Relaxed structures: LiYW2O8

In LiYW2O8, one Li atom in 4 was replaced by Cu, Hg or Pb. All runs used one cell of 48 atoms, in which the atoms and the lattice relaxed.

LiYW2O8 (P2/c), relaxed in r2SCAN:
{"group": "P2/c", "cell": {"a": 4.973, "b": 5.888, "c": 10.894, "beta": 113.83}, "sites": [["Li", "2e", 0, 0.2463, 0.75], ["O", "4g", 0.1486, 0.392, 0.0953], ["O", "4g", 0.2257, 0.1308, 0.6364], ["O", "4g", 0.2864, 0.1331, 0.3931], ["O", "4g", 0.3518, 0.4135, 0.887], ["W", "4g", 0.2659, 0.3203, 0.518], ["Y", "2f", 0.5, 0.1892, 0.25]]}

LiYW2O8 (P2/c), relaxed in PBEsol:
{"group": "P2/c", "cell": {"a": 4.966, "b": 5.854, "c": 10.856, "beta": 113.73}, "sites": [["Li", "2e", 0, 0.2426, 0.75], ["O", "4g", 0.1489, 0.3912, 0.0952], ["O", "4g", 0.2281, 0.1299, 0.6373], ["O", "4g", 0.2862, 0.1305, 0.3922], ["O", "4g", 0.3499, 0.415, 0.8869], ["W", "4g", 0.2665, 0.3208, 0.5174], ["Y", "2f", 0.5, 0.1898, 0.25]]}

LiYW2O8 (P2/c), relaxed in r2SCAN+rVV10:
{"group": "P2/c", "cell": {"a": 4.967, "b": 5.795, "c": 10.824, "beta": 113.17}, "sites": [["Li", "2e", 0, 0.2404, 0.75], ["O", "4g", 0.1437, 0.3907, 0.0946], ["O", "4g", 0.2242, 0.127, 0.6378], ["O", "4g", 0.2892, 0.1249, 0.394], ["O", "4g", 0.3554, 0.4176, 0.885], ["W", "4g", 0.2659, 0.3174, 0.5181], ["Y", "2f", 0.5, 0.1977, 0.25]]}

Cu substituting for Li in LiYW2O8 (P2/c), 1 in 4, relaxed in r2SCAN:
{"group": "C2", "cell": {"a": 9.953, "b": 11.778, "c": 9.981, "beta": 93.32}, "sites": [["Cu", "2b", 0, 0.2627, 0.5], ["Li", "2b", 0, 0.7516, 0.5], ["Li", "4c", 0.2498, 0.9979, 0.0002], ["O", "4c", 0.0715, 0.9417, 0.3569], ["O", "4c", 0.0716, 0.4422, 0.3566], ["O", "4c", 0.0803, 0.9398, 0.8867], ["O", "4c", 0.0804, 0.4403, 0.8868], ["O", "4c", 0.0992, 0.6791, 0.8453], ["O", "4c", 0.0994, 0.1783, 0.8458], ["O", "4c", 0.1057, 0.1689, 0.3634], ["O", "4c", 0.1062, 0.6684, 0.3629], ["O", "4c", 0.1412, 0.5832, 0.1365], ["O", "4c", 0.1413, 0.0827, 0.1371], ["O", "4c", 0.1532, 0.57, 0.6554], ["O", "4c", 0.1534, 0.0692, 0.6561], ["O", "4c", 0.1686, 0.3076, 0.613], ["O", "4c", 0.17, 0.8085, 0.613], ["O", "4c", 0.1776, 0.3091, 0.1433], ["O", "4c", 0.1783, 0.8094, 0.1429], ["W", "4c", 0.0022, 0.0348, 0.7681], ["W", "4c", 0.0024, 0.5355, 0.7682], ["W", "4c", 0.2492, 0.7138, 0.2667], ["W", "4c", 0.25, 0.7146, 0.7326], ["Y", "2a", 0, 0.2794, 0], ["Y", "2a", 0, 0.7797, 0], ["Y", "4c", 0.2495, 0.9682, 0.5002]]}

Cu substituting for Li in LiYW2O8 (P2/c), 1 in 4, relaxed in PBEsol:
{"group": "C2", "cell": {"a": 9.932, "b": 11.723, "c": 9.95, "beta": 93.41}, "sites": [["Cu", "2b", 0, 0.2641, 0.5], ["Li", "2b", 0, 0.7537, 0.5], ["Li", "4c", 0.2496, 0.9962, 0.0001], ["O", "4c", 0.0709, 0.4418, 0.3573], ["O", "4c", 0.0718, 0.9411, 0.3583], ["O", "4c", 0.0795, 0.9391, 0.8874], ["O", "4c", 0.08, 0.44, 0.8881], ["O", "4c", 0.0997, 0.6797, 0.8453], ["O", "4c", 0.0998, 0.1784, 0.846], ["O", "4c", 0.1025, 0.1695, 0.3633], ["O", "4c", 0.1042, 0.6684, 0.3626], ["O", "4c", 0.1415, 0.5843, 0.136], ["O", "4c", 0.1417, 0.0837, 0.1371], ["O", "4c", 0.155, 0.5695, 0.6558], ["O", "4c", 0.1551, 0.068, 0.6567], ["O", "4c", 0.1679, 0.3065, 0.6114], ["O", "4c", 0.1713, 0.8083, 0.6118], ["O", "4c", 0.1771, 0.3106, 0.1425], ["O", "4c", 0.178, 0.811, 0.1425], ["W", "4c", 0.0024, 0.0351, 0.7672], ["W", "4c", 0.0029, 0.5362, 0.7681], ["W", "4c", 0.2482, 0.7133, 0.2661], ["W", "4c", 0.2483, 0.2143, 0.267], ["Y", "2a", 0, 0.2791, 0], ["Y", "2a", 0, 0.7795, 0], ["Y", "4c", 0.2496, 0.4669, 0.4995]]}

Cu substituting for Li in LiYW2O8 (P2/c), 1 in 4, relaxed in r2SCAN+rVV10:
{"group": "C2", "cell": {"a": 9.943, "b": 11.588, "c": 9.98, "beta": 94.1}, "sites": [["Cu", "2b", 0, 0.2659, 0.5], ["Li", "2b", 0, 0.7546, 0.5], ["Li", "4c", 0.2497, 0.9944, 0.0004], ["O", "4c", 0.0717, 0.9376, 0.3561], ["O", "4c", 0.0727, 0.4384, 0.356], ["O", "4c", 0.0816, 0.4382, 0.8881], ["O", "4c", 0.0817, 0.9377, 0.8882], ["O", "4c", 0.1015, 0.6798, 0.8444], ["O", "4c", 0.1016, 0.1791, 0.8451], ["O", "4c", 0.1081, 0.1668, 0.3654], ["O", "4c", 0.1084, 0.6667, 0.3644], ["O", "4c", 0.138, 0.5854, 0.1342], ["O", "4c", 0.1384, 0.0848, 0.1351], ["O", "4c", 0.1516, 0.5691, 0.6562], ["O", "4c", 0.1519, 0.0685, 0.6573], ["O", "4c", 0.1679, 0.3097, 0.6119], ["O", "4c", 0.1691, 0.8102, 0.6115], ["O", "4c", 0.1765, 0.3132, 0.1443], ["O", "4c", 0.1774, 0.8138, 0.1432], ["W", "4c", 0.0026, 0.0334, 0.7684], ["W", "4c", 0.0027, 0.534, 0.7682], ["W", "4c", 0.2489, 0.7154, 0.2664], ["W", "4c", 0.2498, 0.216, 0.2676], ["Y", "2a", 0, 0.2751, 0], ["Y", "2a", 0, 0.7751, 0], ["Y", "4c", 0.2488, 0.9725, 0.5001]]}

Hg substituting for Li in LiYW2O8 (P2/c), 1 in 4, spin-polarized, relaxed in r2SCAN:
{"group": "C2", "cell": {"a": 10.105, "b": 11.768, "c": 10.053, "beta": 92.87}, "sites": [["Hg", "2b", 0, 0.2754, 0.5], ["Li", "2b", 0, 0.7524, 0.5], ["Li", "4c", 0.2496, 0.9887, 0.01], ["O", "4c", 0.0551, 0.9358, 0.3559], ["O", "4c", 0.0719, 0.4402, 0.8797], ["O", "4c", 0.0827, 0.9397, 0.8875], ["O", "4c", 0.0914, 0.4487, 0.3581], ["O", "4c", 0.0926, 0.1798, 0.847], ["O", "4c", 0.0964, 0.6787, 0.8434], ["O", "4c", 0.1049, 0.6747, 0.3522], ["O", "4c", 0.1247, 0.1494, 0.369], ["O", "4c", 0.1404, 0.5688, 0.6503], ["O", "4c", 0.1431, 0.5848, 0.132], ["O", "4c", 0.1444, 0.073, 0.141], ["O", "4c", 0.1512, 0.0787, 0.6573], ["O", "4c", 0.1738, 0.8076, 0.6126], ["O", "4c", 0.1738, 0.3004, 0.1491], ["O", "4c", 0.1846, 0.809, 0.1225], ["O", "4c", 0.192, 0.3226, 0.6342], ["W", "4c", 0.0036, 0.0337, 0.7709], ["W", "4c", 0.0068, 0.5361, 0.237], ["W", "4c", 0.2421, 0.7105, 0.7321], ["W", "4c", 0.2466, 0.7157, 0.2534], ["Y", "2a", 0, 0.2852, 0], ["Y", "2a", 0, 0.7779, 0], ["Y", "4c", 0.2311, 0.9776, 0.4919]]}

Hg substituting for Li in LiYW2O8 (P2/c), 1 in 4, spin-polarized, relaxed in PBEsol:
{"group": "C2", "cell": {"a": 10.081, "b": 11.702, "c": 10.022, "beta": 93.0}, "sites": [["Hg", "2b", 0, 0.2767, 0.5], ["Li", "2b", 0, 0.7559, 0.5], ["Li", "4c", 0.2497, 0.9873, 0.0097], ["O", "4c", 0.0556, 0.9341, 0.3574], ["O", "4c", 0.0714, 0.4401, 0.8807], ["O", "4c", 0.0814, 0.9396, 0.8883], ["O", "4c", 0.0912, 0.4476, 0.3598], ["O", "4c", 0.0915, 0.18, 0.8466], ["O", "4c", 0.0954, 0.6794, 0.8432], ["O", "4c", 0.1044, 0.6744, 0.3524], ["O", "4c", 0.123, 0.1493, 0.3701], ["O", "4c", 0.1411, 0.5686, 0.6504], ["O", "4c", 0.1449, 0.5847, 0.1321], ["O", "4c", 0.1466, 0.0735, 0.1424], ["O", "4c", 0.1513, 0.0779, 0.6572], ["O", "4c", 0.1738, 0.3013, 0.148], ["O", "4c", 0.1748, 0.8082, 0.6117], ["O", "4c", 0.1852, 0.8102, 0.1218], ["O", "4c", 0.1911, 0.3223, 0.6325], ["W", "4c", 0.0026, 0.0338, 0.7696], ["W", "4c", 0.0073, 0.5366, 0.2375], ["W", "4c", 0.2425, 0.71, 0.7325], ["W", "4c", 0.2468, 0.715, 0.2529], ["Y", "2a", 0, 0.2856, 0], ["Y", "2a", 0, 0.7788, 0], ["Y", "4c", 0.2314, 0.9775, 0.4917]]}

Hg substituting for Li in LiYW2O8 (P2/c), 1 in 4, spin-polarized, relaxed in r2SCAN+rVV10:
{"group": "C2", "cell": {"a": 10.075, "b": 11.655, "c": 10.026, "beta": 93.13}, "sites": [["Hg", "2b", 0, 0.2745, 0.5], ["Li", "2b", 0, 0.7553, 0.5], ["Li", "4c", 0.2496, 0.986, 0.0097], ["O", "4c", 0.056, 0.9334, 0.3558], ["O", "4c", 0.0731, 0.4398, 0.8805], ["O", "4c", 0.0834, 0.9392, 0.8882], ["O", "4c", 0.0911, 0.446, 0.3585], ["O", "4c", 0.0926, 0.1802, 0.8465], ["O", "4c", 0.0962, 0.6793, 0.8432], ["O", "4c", 0.1057, 0.674, 0.3535], ["O", "4c", 0.1247, 0.1492, 0.3691], ["O", "4c", 0.1396, 0.5689, 0.6501], ["O", "4c", 0.1435, 0.5848, 0.1316], ["O", "4c", 0.1449, 0.0738, 0.1403], ["O", "4c", 0.1498, 0.0784, 0.6569], ["O", "4c", 0.1732, 0.8085, 0.6117], ["O", "4c", 0.1746, 0.3033, 0.1485], ["O", "4c", 0.1851, 0.8115, 0.1226], ["O", "4c", 0.1903, 0.3233, 0.6331], ["W", "4c", 0.0029, 0.0331, 0.7706], ["W", "4c", 0.007, 0.5354, 0.2373], ["W", "4c", 0.2419, 0.7113, 0.7326], ["W", "4c", 0.2467, 0.716, 0.2533], ["Y", "2a", 0, 0.2845, 0], ["Y", "2a", 0, 0.7777, 0], ["Y", "4c", 0.2317, 0.9784, 0.4919]]}

Pb substituting for Li in LiYW2O8 (P2/c), 1 in 4, spin-polarized, relaxed in r2SCAN:
{"group": "C2", "cell": {"a": 10.185, "b": 11.693, "c": 10.057, "beta": 93.42}, "sites": [["Li", "2b", 0, 0.7521, 0.5], ["Li", "4c", 0.2493, 0.9852, 0.0079], ["O", "4c", 0.0575, 0.9369, 0.3562], ["O", "4c", 0.0687, 0.4406, 0.8792], ["O", "4c", 0.0819, 0.9417, 0.8866], ["O", "4c", 0.0877, 0.4411, 0.3645], ["O", "4c", 0.0906, 0.1815, 0.8445], ["O", "4c", 0.0913, 0.6786, 0.845], ["O", "4c", 0.1083, 0.6698, 0.3568], ["O", "4c", 0.1312, 0.1506, 0.3651], ["O", "4c", 0.1371, 0.5695, 0.6513], ["O", "4c", 0.1422, 0.0831, 0.6513], ["O", "4c", 0.1458, 0.0739, 0.1377], ["O", "4c", 0.1493, 0.58, 0.1397], ["O", "4c", 0.1708, 0.81, 0.6169], ["O", "4c", 0.1778, 0.3017, 0.1449], ["O", "4c", 0.1866, 0.8093, 0.1213], ["O", "4c", 0.1956, 0.3244, 0.6302], ["Pb", "2b", 0, 0.2682, 0.5], ["W", "4c", 0.0006, 0.0364, 0.2291], ["W", "4c", 0.01, 0.5341, 0.2407], ["W", "4c", 0.2357, 0.7116, 0.737], ["W", "4c", 0.2461, 0.7143, 0.2531], ["Y", "2a", 0, 0.2839, 0], ["Y", "2a", 0, 0.7845, 0], ["Y", "4c", 0.2319, 0.9813, 0.491]]}

Pb substituting for Li in LiYW2O8 (P2/c), 1 in 4, spin-polarized, relaxed in PBEsol:
{"group": "C2", "cell": {"a": 10.163, "b": 11.624, "c": 10.033, "beta": 93.55}, "sites": [["Li", "2b", 0, 0.7587, 0.5], ["Li", "4c", 0.2491, 0.9839, 0.0071], ["O", "4c", 0.0569, 0.9345, 0.3586], ["O", "4c", 0.068, 0.4402, 0.88], ["O", "4c", 0.0801, 0.9414, 0.8871], ["O", "4c", 0.0881, 0.4408, 0.3661], ["O", "4c", 0.0899, 0.1814, 0.8444], ["O", "4c", 0.0902, 0.679, 0.8445], ["O", "4c", 0.108, 0.6704, 0.356], ["O", "4c", 0.1297, 0.1493, 0.3661], ["O", "4c", 0.1375, 0.5691, 0.6511], ["O", "4c", 0.1423, 0.083, 0.6513], ["O", "4c", 0.1486, 0.0739, 0.1394], ["O", "4c", 0.151, 0.5802, 0.1396], ["O", "4c", 0.173, 0.8104, 0.6156], ["O", "4c", 0.1776, 0.3022, 0.1436], ["O", "4c", 0.187, 0.8097, 0.1202], ["O", "4c", 0.1956, 0.325, 0.6306], ["Pb", "2b", 0, 0.2694, 0.5], ["W", "4c", 0.0023, 0.0362, 0.231], ["W", "4c", 0.0105, 0.5347, 0.241], ["W", "4c", 0.2363, 0.7107, 0.7374], ["W", "4c", 0.2469, 0.7137, 0.2524], ["Y", "2a", 0, 0.2842, 0], ["Y", "2a", 0, 0.7848, 0], ["Y", "4c", 0.2318, 0.9816, 0.4909]]}

Pb substituting for Li in LiYW2O8 (P2/c), 1 in 4, spin-polarized, relaxed in r2SCAN+rVV10:
{"group": "C2", "cell": {"a": 10.225, "b": 11.43, "c": 10.078, "beta": 95.14}, "sites": [["Li", "2b", 0, 0.7587, 0.5], ["Li", "4c", 0.2397, 0.9675, 0.024], ["O", "4c", 0.0601, 0.9351, 0.3559], ["O", "4c", 0.0732, 0.4367, 0.8812], ["O", "4c", 0.0827, 0.9363, 0.888], ["O", "4c", 0.0854, 0.4365, 0.3624], ["O", "4c", 0.0987, 0.6794, 0.8436], ["O", "4c", 0.0989, 0.1819, 0.8448], ["O", "4c", 0.1121, 0.667, 0.3608], ["O", "4c", 0.1325, 0.1525, 0.3649], ["O", "4c", 0.136, 0.5876, 0.1355], ["O", "4c", 0.1363, 0.0803, 0.1341], ["O", "4c", 0.1375, 0.5692, 0.6524], ["O", "4c", 0.142, 0.0815, 0.6528], ["O", "4c", 0.1692, 0.8141, 0.6154], ["O", "4c", 0.1768, 0.3104, 0.1443], ["O", "4c", 0.1824, 0.8177, 0.1241], ["O", "4c", 0.1952, 0.3265, 0.6282], ["Pb", "2b", 0, 0.2664, 0.5], ["W", "4c", 0.0029, 0.0349, 0.7717], ["W", "4c", 0.0047, 0.5332, 0.2395], ["W", "4c", 0.2387, 0.7155, 0.737], ["W", "4c", 0.2429, 0.7157, 0.2533], ["Y", "2a", 0, 0.2747, 0], ["Y", "2a", 0, 0.7707, 0], ["Y", "4c", 0.2357, 0.9854, 0.4929]]}
